Crystal record: Pr4Cr3C6 (R-3m)

The starting structure is that of Tb4Fe3B6 (R-3m), with Tb replaced by Pr, Fe replaced by Cr, and B replaced by C.

VASP relaxed the atoms and the lattice in PBE, with PBE PAW potentials (C, Cr_pv, Pr_3), a 520 eV cutoff, Gaussian smearing of 0.1 eV and 6×6×6 k-points along the computed cell's own vectors. The spins are collinear and spin–orbit coupling is left out, so no moment has an orbital part. An atom's moment is the part within a sphere round it, so the atoms' moments needn't add up to the cell's. In a test, such moments on V to Ni lay typically 0.2 to 0.4 μB from measured ordered moments. In a test, a search of spin orders like the one below ended with antiparallel spins for three in four known antiferromagnets, and with parallel ones for seven in eight ferromagnets.

Computing times, on virtual CPUs of a shared server
Method | k-points | Work | Runs | Total CPU time
PBE (VASP) | 6×6×6 | 1 cell of 26 atoms, relaxed | 23 | 68 h
A total includes any relaxation, mostly from another method's geometry, and further runs for band edges, spin states, other properties or references, whose cells and meshes can differ.

A machine-learned potential finds that the relaxed structure, once disturbed, distorts and gains about 130 meV per atom or more. The 4f electrons of Pr are frozen in the core, as in Pr³⁺, so no computed moment includes theirs. By Hund's rules the free ion has 3.2 μB, from spin and orbit together, and a crystal's field can lower that. The PBE formation energy is against the pure elements, each relaxed by the same method, and has no fitted corrections. In a test on known compounds, such values lay typically 0.05 eV per atom from measured enthalpies, and over 0.18 in one case of ten.

Net spin moment of the 26-atom cell, without the 4f electrons of Pr: PBE gives 0.00 μB
Formation energy: PBE gives 0.521 eV/atom
Volume: PBE gives 15.45 Å³ per atom

In PBE the state given has antiparallel spins that cancel, and no gap or one of under 0.1 eV. Its spins started with sizes of 3 μB on Cr. The cell was doubled to hold this order. The crystal was first relaxed from a start with parallel spins, and two other patterns of signs were then tried at that geometry. The lower lay 424 meV per atom of Cr below the first state, so it was relaxed in its turn and is the one given. The first had parallel spins, with a net moment of 1.26 μB for this cell. An order that wasn't tried may lie lower. The relaxation kept the symmetry of the atoms and their starting spins. Any distortions of under 0.02 Å were then averaged out.

As the formation energy is positive, the crystal is unstable against its elements in this method.

The crystal is trigonal (R-3m). Its 26-atom cell in fractional coordinates:
a, b, c = 5.522, 5.522, 15.541 Å; α, β, γ = 90°, 79.77°, 60°
C 0.2343 0.5157 0.75
C 0.5 0.9843 0.75
C 0.7657 0.25 0.75
C 0.5 0.5157 0.75
C 0.2343 0.25 0.75
C 0.7657 0.9843 0.75
C 0.2343 0.0157 0.25
C 0.5 0.4843 0.25
C 0.7657 0.75 0.25
C 0.5 0.0157 0.25
C 0.2343 0.75 0.25
C 0.7657 0.4843 0.25
Cr 0 0 0
Cr 0.8779 0.5611 0.6832
Cr 0.1221 0.9389 0.8168
Cr 0 0.5 0.5
Cr 0.8779 0.0611 0.1832
Cr 0.1221 0.4389 0.3168
Pr 0.7523 0.6239 0.8716
Pr 0.2477 0.8761 0.6284
Pr 0.6004 0.1998 0.5994
Pr 0.3996 0.3002 0.9006
Pr 0.7523 0.1239 0.3716
Pr 0.2477 0.3761 0.1284
Pr 0.6004 0.6998 0.0994
Pr 0.3996 0.8002 0.4006

Spin moments in μB, without the 4f electrons of Pr, in the same order of atoms:
PBE: 0.00 0.00 0.00 0.00 0.00 0.00 0.00 0.00 0.00 0.00 0.00 0.00 3.49 1.93 −1.93 −3.49 −1.93 1.93 −0.10 0.10 0.08 −0.08 0.10 −0.10 −0.08 0.08